Hexagonal WZrS3Te from first principles

WZrS3Te was built from WMoS3Te (P-6m2; itself made from WS2 by substitution) by replacing Mo by Zr.

Structure relaxed by PBE+D3(BJ) in the program VASP.

Computing times, on virtual CPUs of a shared server
Method | k-points | One run
PBE+D3(BJ) (VASP) | 11×11×1 | 2.8 min on 2 CPUs
One run is the wall time to compute the 12-atom cell from scratch, at fixed geometry with those k-points, plus any analysis of its bands, orbitals and charges, which differs between methods.

The density of states is a broadened average over interpolated bands, and can be 20% or more from the value at the Fermi level itself. The formation energy's elemental references include the S8 molecule.

{"space_group": "P-6m2 (No. 187)", "abc_angstrom": [3.313, 3.313, 25.835], "angles": [90, 90, 120], "sites": [["S", "2i", 0.6667, 0.3333, 0.2068], ["S", "2i", 0.6667, 0.3333, 0.3246], ["S", "2h", 0.3333, 0.6667, 0.4366], ["Zr", "1e", 0.6667, 0.3333, 0], ["Zr", "1f", 0.6667, 0.3333, 0.5], ["Te", "2h", 0.3333, 0.6667, 0.0858], ["W", "2h", 0.3333, 0.6667, 0.2657]]}

Method | Formation energy (eV/atom) | Volume per atom (Å³) | Density of states within 0.4 eV of E_F (states/eV per atom)
PBE+D3(BJ) | −0.910 | 20.46 | 0.33

It has no band gap in PBE+D3(BJ), and the states at the Fermi level are mainly Zr d and Te p.